Relaxed structures: ZnSnSb2

In ZnSnSb2, one Sn atom in 8 was replaced by P or Cr. All runs used one cell of 32 atoms, in which the atoms and the lattice relaxed.

P substituting for Sn in ZnSnSb2 (I-42d), 1 in 8, relaxed in r2SCAN (doubtful: the k-mesh, or the interpolation on it, may be too coarse):
{"group": "I-4", "cell": {"a": 8.976, "c": 24.817}, "sites": [["P", "2d", 0, 0.5, 0.75], ["Sb", "8g", 0.0119, 0.238, 0.1868], ["Sb", "8g", 0.0121, 0.7348, 0.9386], ["Sb", "8g", 0.0124, 0.2479, 0.6926], ["Sb", "8g", 0.0129, 0.7422, 0.4349], ["Sn", "2a", 0, 0, 0], ["Sn", "2b", 0, 0, 0.5], ["Sn", "2c", 0, 0.5, 0.25], ["Sn", "8g", 0.2457, 0.7469, 0.6263], ["Zn", "4e", 0, 0, 0.2485], ["Zn", "4f", 0, 0.5, 0.0037], ["Zn", "8g", 0.2451, 0.7453, 0.8735]]}

P substituting for Sn in ZnSnSb2 (I-42d), 1 in 8, relaxed in PBEsol (doubtful: the k-mesh, or the interpolation on it, may be too coarse):
{"group": "I-4", "cell": {"a": 8.947, "c": 24.549}, "sites": [["P", "2d", 0, 0.5, 0.75], ["Sb", "8g", 0.0128, 0.7334, 0.9389], ["Sb", "8g", 0.013, 0.2481, 0.6931], ["Sb", "8g", 0.0134, 0.2372, 0.1867], ["Sb", "8g", 0.0142, 0.7419, 0.4345], ["Sn", "2a", 0, 0, 0], ["Sn", "2b", 0, 0, 0.5], ["Sn", "2c", 0, 0.5, 0.25], ["Sn", "8g", 0.2458, 0.7467, 0.6265], ["Zn", "4e", 0, 0, 0.2484], ["Zn", "4f", 0, 0.5, 0.0044], ["Zn", "8g", 0.2442, 0.2557, 0.6266]]}

Cr substituting for Sn in ZnSnSb2 (I-42d), 1 in 8, spin-polarized, relaxed in r2SCAN (doubtful: the k-mesh, or the interpolation on it, may be too coarse):
{"group": "I-4", "cell": {"a": 8.947, "c": 24.921}, "sites": [["Cr", "2d", 0, 0.5, 0.75], ["Sb", "8g", 0.0121, 0.7372, 0.9365], ["Sb", "8g", 0.0126, 0.2473, 0.6928], ["Sb", "8g", 0.0129, 0.7374, 0.4369], ["Sb", "8g", 0.0129, 0.2364, 0.1873], ["Sn", "2a", 0, 0, 0], ["Sn", "2b", 0, 0, 0.5], ["Sn", "2c", 0, 0.5, 0.25], ["Sn", "8g", 0.2448, 0.7513, 0.627], ["Zn", "4e", 0, 0, 0.2518], ["Zn", "4f", 0, 0.5, 0.5003], ["Zn", "8g", 0.2439, 0.2484, 0.6266]]}

Cr substituting for Sn in ZnSnSb2 (I-42d), 1 in 8, spin-polarized, relaxed in PBEsol (doubtful: the k-mesh, or the interpolation on it, may be too coarse):
{"group": "I-4", "cell": {"a": 8.907, "c": 24.62}, "sites": [["Cr", "2d", 0, 0.5, 0.75], ["Sb", "8g", 0.013, 0.7359, 0.9366], ["Sb", "8g", 0.0134, 0.2504, 0.6946], ["Sb", "8g", 0.0136, 0.7371, 0.4363], ["Sb", "8g", 0.0145, 0.2352, 0.1872], ["Sn", "2a", 0, 0, 0], ["Sn", "2b", 0, 0, 0.5], ["Sn", "2c", 0, 0.5, 0.25], ["Sn", "8g", 0.2443, 0.7505, 0.6275], ["Zn", "4e", 0, 0, 0.2518], ["Zn", "4f", 0, 0.5, 0.0003], ["Zn", "8g", 0.2423, 0.2488, 0.6269]]}
